Relaxed structures: IrNi3Ag6Al2

In IrNi3Ag6Al2, every Ag atom was replaced by Ti, Co or Ru. Each began in the structure of IrNi3Ag6Al2, and the atoms and the lattice relaxed within its symmetry.

IrNi3Ag6Al2 (P3m1), unstable to distortion according to a learned potential, relaxed in PBEsol:
{"group": "P3m1", "cell": {"a": 4.306, "c": 10.828}, "sites": [["Ag", "1a", 0, 0, 0.1565], ["Ag", "1a", 0, 0, 0.4069], ["Ag", "1a", 0, 0, 0.9124], ["Ag", "1b", "1/3", "2/3", 0.2628], ["Ag", "1b", "1/3", "2/3", 0.7486], ["Ag", "1c", "2/3", "1/3", 0.8267], ["Al", "1b", "1/3", "2/3", 0.014], ["Al", "1c", "2/3", "1/3", 0.3524], ["Ir", "1a", 0, 0, 0.6449], ["Ni", "1b", "1/3", "2/3", 0.5149], ["Ni", "1c", "2/3", "1/3", 0.0795], ["Ni", "1c", "2/3", "1/3", 0.5803]]}

IrNi3Co6Al2 (P3m1), held on the lattice of IrNi3Ag6Al2, spin-polarized, relaxed in PBEsol:
{"group": "P3m1", "cell": {"a": 4.306, "c": 10.828}, "sites": [["Al", "1b", "1/3", "2/3", 0.0045], ["Al", "1c", "2/3", "1/3", 0.3269], ["Co", "1a", 0, 0, 0.1982], ["Co", "1a", 0, 0, 0.4277], ["Co", "1a", 0, 0, 0.8977], ["Co", "1b", "1/3", "2/3", 0.2354], ["Co", "1b", "1/3", "2/3", 0.7694], ["Co", "1c", "2/3", "1/3", 0.7887], ["Ir", "1a", 0, 0, 0.6644], ["Ni", "1b", "1/3", "2/3", 0.5338], ["Ni", "1c", "2/3", "1/3", 0.097], ["Ni", "1c", "2/3", "1/3", 0.5562]]}
